Relaxed structures: Mg3Al2O6

Biaxial strain was applied to Mg3Al2O6 in the (0001) plane. Positive strain is tensile. Indices refer to the conventional cell of the ordered crystal (R3m). The atoms and the rest of the lattice relaxed, so that the only stress is the imposed one.

Mg3Al2O6 (R3m), -1.6% biaxial strain in the (0001) plane, relaxed in PBEsol (VASP):
{"group": "R3m", "cell": {"a": 3.098, "c": 40.848}, "sites": [["Al", "3a", 0, 0, 0.864], ["Al", "3a", 0, 0, 0.9979], ["Mg", "3a", 0, 0, 0.1344], ["Mg", "3a", 0, 0, 0.2602], ["Mg", "3a", 0, 0, 0.7356], ["O", "3a", 0, 0, 0.0863], ["O", "3a", 0, 0, 0.1975], ["O", "3a", 0, 0, 0.3086], ["O", "3a", 0, 0, 0.6873], ["O", "3a", 0, 0, 0.8176], ["O", "3a", 0, 0, 0.9106]]}

Mg3Al2O6 (R3m), -0.8% biaxial strain in the (0001) plane, relaxed in PBEsol (VASP):
{"group": "R3m", "cell": {"a": 3.123, "c": 40.629}, "sites": [["Al", "3a", 0, 0, 0.864], ["Al", "3a", 0, 0, 0.9979], ["Mg", "3a", 0, 0, 0.1347], ["Mg", "3a", 0, 0, 0.2599], ["Mg", "3a", 0, 0, 0.7358], ["O", "3a", 0, 0, 0.0863], ["O", "3a", 0, 0, 0.1974], ["O", "3a", 0, 0, 0.3086], ["O", "3a", 0, 0, 0.6872], ["O", "3a", 0, 0, 0.8175], ["O", "3a", 0, 0, 0.9106]]}

Mg3Al2O6 (R3m), +0.8% biaxial strain in the (0001) plane, relaxed in PBEsol (VASP):
{"group": "R3m", "cell": {"a": 3.174, "c": 40.187}, "sites": [["Al", "3a", 0, 0, 0.0021], ["Al", "3a", 0, 0, 0.136], ["Mg", "3a", 0, 0, 0.2637], ["Mg", "3a", 0, 0, 0.7405], ["Mg", "3a", 0, 0, 0.8648], ["O", "3a", 0, 0, 0.0893], ["O", "3a", 0, 0, 0.1828], ["O", "3a", 0, 0, 0.3129], ["O", "3a", 0, 0, 0.6914], ["O", "3a", 0, 0, 0.8027], ["O", "3a", 0, 0, 0.9138]]}

Mg3Al2O6 (R3m), +1.6% biaxial strain in the (0001) plane, relaxed in PBEsol (VASP):
{"group": "R3m", "cell": {"a": 3.199, "c": 39.967}, "sites": [["Al", "3a", 0, 0, 0.002], ["Al", "3a", 0, 0, 0.136], ["Mg", "3a", 0, 0, 0.2635], ["Mg", "3a", 0, 0, 0.7407], ["Mg", "3a", 0, 0, 0.8646], ["O", "3a", 0, 0, 0.0893], ["O", "3a", 0, 0, 0.1829], ["O", "3a", 0, 0, 0.3129], ["O", "3a", 0, 0, 0.6913], ["O", "3a", 0, 0, 0.8028], ["O", "3a", 0, 0, 0.9138]]}

Mg3Al2O6 (R3m), +1.6% biaxial strain in the (0001) plane, other dimensions held, relaxed in PBEsol (VASP):
{"group": "R3m", "cell": {"a": 3.199, "c": 40.424}, "sites": [["Al", "3a", 0, 0, 0.0021], ["Al", "3a", 0, 0, 0.136], ["Mg", "3a", 0, 0, 0.2637], ["Mg", "3a", 0, 0, 0.7406], ["Mg", "3a", 0, 0, 0.8646], ["O", "3a", 0, 0, 0.0894], ["O", "3a", 0, 0, 0.1827], ["O", "3a", 0, 0, 0.313], ["O", "3a", 0, 0, 0.6914], ["O", "3a", 0, 0, 0.8027], ["O", "3a", 0, 0, 0.9138]]}
